Computed properties of Fe3GeC (Pm-3m)

This crystal was modelled from Mn3SnC (Pm-3m) by replacing Mn by Fe, then replacing Sn by Ge.

Method
VASP relaxed the cell in PBEsol, with PBE PAW potentials (C, Fe, Ge_d), a 520 eV cutoff, Gaussian smearing of 0.1 eV. A copy was also relaxed with the machine-learned potential PET-OMat-S and r2SCAN (VASP).

Computing times, on virtual CPUs of a shared server
Method | k-points | One run
PBEsol (VASP) | 9×9×9 | 23 s on 1 CPU
r2SCAN (VASP) | 9×9×9 | 2.3 min on 1 CPU
PET-OMat-S | n/a | under 1 s on 1 CPU
One run is the wall time to compute the 5-atom cell from scratch, at fixed geometry with those k-points, plus any analysis of its bands, orbitals and charges, which differs between methods.

A machine-learned potential finds that this structure, once disturbed, distorts and gains at least 41 meV per atom. The density of states is a broadened average over interpolated bands, and can be 20% or more from the value at the Fermi level itself. The orbitals' densities at the program's own Fermi level add up to more than the PBEsol density of states. Two such values in three are over 10% too low, and some by half. The properties listed below are for a state with no moment on Fe. The formation energy's elemental references include diamond-cubic C.

Structure
data_Fe3GeC
_symmetry_space_group_name_H-M 'Pm-3m'
_symmetry_Int_Tables_number 221
_cell_length_a 3.694
_cell_length_b 3.694
_cell_length_c 3.694
_cell_angle_alpha 90
_cell_angle_beta 90
_cell_angle_gamma 90
loop_
_atom_site_label
_atom_site_fract_x
_atom_site_fract_y
_atom_site_fract_z
C1 0.5 0.5 0.5
Fe1 0 0.5 0.5
Ge1 0 0 0

Stability
At 0 K, PBEsol finds no imaginary vibration at the zone centre, though PET-OMat-S finds it unstable, with imaginary vibration in a supercell of 40 atoms (down to 121i cm⁻¹).

Properties
Property | PBEsol | PET-OMat-S | r2SCAN
Formation energy (eV/atom) | −0.081 | 0.002 | 0.344
Volume per atom (Å³) | 10.08 | 10.32 | 10.17
Bulk modulus (GPa) | 275 | 208 | n/a
Density of states at E_F (states/eV per atom) | 0.77 | n/a | 0.54
Shear modulus (GPa) | 155 | 113 | n/a

It has no band gap in PBEsol, and the states at the Fermi level are mainly Fe d.